Orthorhombic MnGeSe3 from first principles

MnGeSe3 was derived from MnGeO3 (Cmcm) by replacing O by Se.

How was it computed?
VASP relaxed the cell in PBEsol, with PBE PAW potentials (Mn_pv, Ge_d, Se), a 520 eV cutoff, Gaussian smearing of 0.1 eV. That geometry also served for the hybrid HSE06 (VASP).

Computing times, on virtual CPUs of a shared Intel Xeon server
Method | k-points | One run
PBEsol (VASP) | 10×10×4 | not given
MGGAC (VASP) | 10×10×4 | not given
r2SCAN (GPAW) | 10×10×4 | 30 min on 8 CPUs
HSE06 (VASP) | 6×6×2 | not given
PBEsol+DMFT (w2dynamics) | 10×10×4 | not given
One run is the wall time to compute the 10-atom cell from scratch, at fixed geometry with those k-points, plus any analysis of its bands, orbitals and charges, which differs between methods. DMFT's k-points and times are for primitive cells, which can have fewer atoms, and one run covers its bands and all the iterations of its loop.

A machine-learned potential finds that this structure, once disturbed, distorts and gains at least 51 meV per atom. The formation energy's elemental references include antiferromagnetic fcc Mn. The anisotropy is the energy with the spins across an axis, as a mean over such directions, less that with them along it. Here that axis is the orthorhombic axis of 11.84 Å. It is the spin-orbit part alone, with no dipolar or shape energy, for a perfectly ordered crystal at 0 K, from the magnetic force theorem on a finer k-mesh than the one listed (in the first method, 20×20×7). In tests on 17 metals, PBEsol gave the measured sign for 16, but came within a factor of two for only 10. A semiconductor whose gap it closes can get the wrong sign, as MnTe did. The spins were started parallel, and another order may lie lower.

Where are the atoms?
The crystal is orthorhombic (Cmcm). Its primitive cell in JSON:
{"lattice_angstrom": [[1.7111, -5.9222, 0.0], [1.7111, 5.9222, 0.0], [0.0, 0.0, 9.9009]], "species": ["Se", "Se", "Se", "Se", "Se", "Se", "Mn", "Mn", "Ge", "Ge"], "fractional": [[0.1134, 0.8866, 0.25], [0.8866, 0.1134, 0.75], [0.653, 0.347, 0.5849], [0.347, 0.653, 0.4151], [0.347, 0.653, 0.0849], [0.653, 0.347, 0.9151], [0.7675, 0.2325, 0.25], [0.2325, 0.7675, 0.75], [0.0, 0.0, 0.0], [0.0, 0.0, 0.5]]}

What does the calculation predict?
Property | Method and value
Formation energy (eV/atom) | PBEsol gives −0.154
Spin moment per atom (μB) | PBEsol gives 0.62, HSE06 gives 0.76
Volume per atom (Å³) | PBEsol gives 20.07
Magnetocrystalline anisotropy (positive for an easy axis), in meV/atom | PBEsol gives 0.006

It has no band gap in PBEsol, and the states at the Fermi level are mainly Se p and Mn d. Dynamical mean-field theory (PBEsol+DMFT in w2dynamics; U = 6.8 eV and J = 0.76 eV on Mn d; a static U of 3 eV on Se p) describes the paramagnet at 600 K. Such results depend on U and J, and some true Mott insulators stay metals. The paramagnet is a bad metal, in which d electrons of Mn scatter too strongly to form quasiparticles, so it has no mass enhancement. It has unscreened d moments of up to 4.1 μB.